Relaxed structures: BaSO3

In BaSO3, a fraction x of the S atoms was replaced by Se. Every composition used one cell of 10 atoms with 2 of these sites, and the atoms and the lattice relaxed.

BaSeO3 (P21/m), relaxed in PBEsol (VASP):
{"group": "P2_1/m", "cell": {"a": 4.645, "b": 5.642, "c": 6.793, "beta": 107.0}, "sites": [["Ba", "2e", 0.3415, 0.25, 0.7056], ["O", "2e", 0.3163, 0.75, 0.8852], ["O", "4f", 0.1772, 0.0142, 0.3229], ["Se", "2e", 0.0672, 0.25, 0.1576]]}
